Relaxed structures: CoNiSi4

Films of CoNiSi4 with (100) faces were cut to different thicknesses. Each has the bulk's composition, and bare surfaces. Indices refer to the conventional cell of the ordered crystal (Pmmn). On the cubic axes of the simpler crystal in which Co and Ni aren't told apart, (100) is of the type {110}. The in-plane lattice was held at the bulk's, and all atoms relaxed.

The (100) surface of CoNiSi4 (Pmmn), 3.8 Å film, relaxed in PBEsol (VASP):
12
Lattice="5.3408 0 0 0 7.5441 0 0 0 14.8833" pbc="T T F"
Ni 2.67 0.94 6.41
Co 2.67 4.72 6.437
Si 1.279 2.851 6.569
Si 4.062 2.851 6.569
Si 1.273 6.579 6.567
Si 4.068 6.579 6.567
Si 1.398 0.965 8.317
Si 3.943 0.965 8.317
Si 1.392 4.693 8.314
Si 3.949 4.693 8.314
Co 0 2.824 8.446
Ni 0 6.604 8.473

The (100) surface of CoNiSi4 (Pmmn), 5.6 Å film, relaxed in PBEsol (VASP):
18
Lattice="5.3408 0 0 0 7.5441 0 0 0 16.7666" pbc="T T F"
Ni 2.67 0.932 6.518
Si 1.342 2.853 6.538
Si 3.999 2.853 6.538
Co 2.67 4.726 6.526
Si 1.28 6.58 6.455
Si 4.061 6.58 6.455
Si 1.325 0.943 8.383
Si 4.016 0.943 8.383
Co 0 2.823 8.383
Si 1.354 4.717 8.383
Si 3.987 4.717 8.383
Ni 0 6.606 8.383
Ni 2.67 0.932 10.249
Si 1.342 2.853 10.229
Si 3.999 2.853 10.229
Co 2.67 4.726 10.241
Si 1.28 6.58 10.312
Si 4.061 6.58 10.312

The (100) surface of CoNiSi4 (Pmmn), 7.5 Å film, relaxed in PBEsol (VASP):
24
Lattice="5.3408 0 0 0 7.5441 0 0 0 18.6499" pbc="T T F"
Ni 2.67 0.939 6.44
Si 1.268 2.862 6.488
Si 4.073 2.862 6.488
Co 2.67 4.728 6.48
Si 1.251 6.574 6.485
Si 4.09 6.574 6.485
Si 1.333 0.965 8.305
Si 4.008 0.965 8.305
Si 1.352 4.69 8.335
Si 3.988 4.69 8.335
Co 0 2.814 8.443
Ni 0 6.611 8.477
Ni 2.67 0.933 10.173
Co 2.67 4.73 10.207
Si 1.318 2.855 10.315
Si 4.023 2.855 10.315
Si 1.338 6.579 10.345
Si 4.003 6.579 10.345
Si 1.42 0.971 12.165
Si 3.921 0.971 12.165
Co 0 2.817 12.17
Si 1.403 4.682 12.162
Si 3.938 4.682 12.162
Ni 0 6.605 12.21
